Relaxed structures: NbAs

In NbAs, one As atom in 18 was replaced by Si or P. All runs used one cell of 36 atoms, in which the atoms and the lattice relaxed.

Si substituting for As in NbAs (I41md), 1 in 18, relaxed in r2SCAN (VASP):
{"group": "Imm2", "cell": {"a": 10.351, "b": 10.376, "c": 11.755}, "sites": [["As", "2b", 0, 0.5, 0.4157], ["As", "4c", 0.1667, 0, 0.9145], ["As", "4c", 0.1676, 0.5, 0.1662], ["As", "4d", 0, 0.1658, 0.4166], ["As", "4d", 0, 0.333, 0.6657], ["As", "8e", 0.1667, 0.3336, 0.9159], ["As", "8e", 0.1667, 0.1667, 0.1654], ["Nb", "2a", 0, 0, 0.0831], ["Nb", "2b", 0, 0.5, 0.8332], ["Nb", "4c", 0.1666, 0.5, 0.5836], ["Nb", "4c", 0.1667, 0, 0.3332], ["Nb", "4d", 0, 0.1657, 0.8327], ["Nb", "4d", 0, 0.3339, 0.0837], ["Nb", "8e", 0.1657, 0.1656, 0.5844], ["Nb", "8e", 0.1664, 0.333, 0.3334], ["Si", "2a", 0, 0, 0.6663]]}

Si substituting for As in NbAs (I41md), 1 in 18, relaxed in PBEsol (GPAW):
{"group": "Imm2", "cell": {"a": 10.277, "b": 10.356, "c": 11.573}, "sites": [["As", "2b", 0, 0.5, 0.4152], ["As", "4c", 0.1665, 0, 0.9138], ["As", "4c", 0.1676, 0.5, 0.1661], ["As", "4d", 0, 0.1656, 0.4164], ["As", "4d", 0, 0.333, 0.6653], ["As", "8e", 0.1665, 0.1667, 0.1652], ["As", "8e", 0.1666, 0.3336, 0.9154], ["Nb", "2a", 0, 0, 0.0835], ["Nb", "2b", 0, 0.5, 0.833], ["Nb", "4c", 0.1667, 0.5, 0.5842], ["Nb", "4c", 0.1669, 0, 0.3334], ["Nb", "4d", 0, 0.1662, 0.8328], ["Nb", "4d", 0, 0.3339, 0.0843], ["Nb", "8e", 0.1664, 0.1661, 0.5849], ["Nb", "8e", 0.1665, 0.3329, 0.3337], ["Si", "2a", 0, 0, 0.6657]]}

P substituting for As in NbAs (I41md), 1 in 18, relaxed in r2SCAN (VASP) (doubtful):
{"group": "Imm2", "cell": {"a": 10.353, "b": 10.36, "c": 11.732}, "sites": [["As", "2b", 0, 0.5, 0.5841], ["As", "4c", 0.1658, 0, 0.0846], ["As", "4c", 0.1668, 0.5, 0.3343], ["As", "4d", 0, 0.1672, 0.5846], ["As", "4d", 0, 0.3339, 0.8335], ["As", "8e", 0.1673, 0.3334, 0.0839], ["As", "8e", 0.1673, 0.1676, 0.3347], ["Nb", "2a", 0, 0, 0.4166], ["Nb", "2b", 0, 0.5, 0.1663], ["Nb", "4c", 0.1638, 0, 0.6691], ["Nb", "4c", 0.1667, 0.5, 0.9165], ["Nb", "4d", 0, 0.1673, 0.1669], ["Nb", "4d", 0, 0.3335, 0.4165], ["Nb", "8e", 0.1631, 0.1639, 0.9151], ["Nb", "8e", 0.167, 0.3336, 0.6664], ["P", "2a", 0, 0, 0.8335]]}

P substituting for As in NbAs (I41md), 1 in 18, relaxed in PBEsol (GPAW):
{"group": "Imm2", "cell": {"a": 10.291, "b": 10.303, "c": 11.575}, "sites": [["As", "2b", 0, 0.5, 0.5845], ["As", "4c", 0.1657, 0, 0.085], ["As", "4c", 0.1668, 0.5, 0.3346], ["As", "4d", 0, 0.1672, 0.5848], ["As", "4d", 0, 0.334, 0.8339], ["As", "8e", 0.1673, 0.3334, 0.0842], ["As", "8e", 0.1673, 0.1677, 0.3351], ["Nb", "2a", 0, 0, 0.4164], ["Nb", "2b", 0, 0.5, 0.1659], ["Nb", "4c", 0.1639, 0, 0.6686], ["Nb", "4c", 0.1668, 0.5, 0.9162], ["Nb", "4d", 0, 0.1674, 0.1666], ["Nb", "4d", 0, 0.3336, 0.4163], ["Nb", "8e", 0.1631, 0.1639, 0.9149], ["Nb", "8e", 0.167, 0.3336, 0.666], ["P", "2a", 0, 0, 0.8338]]}
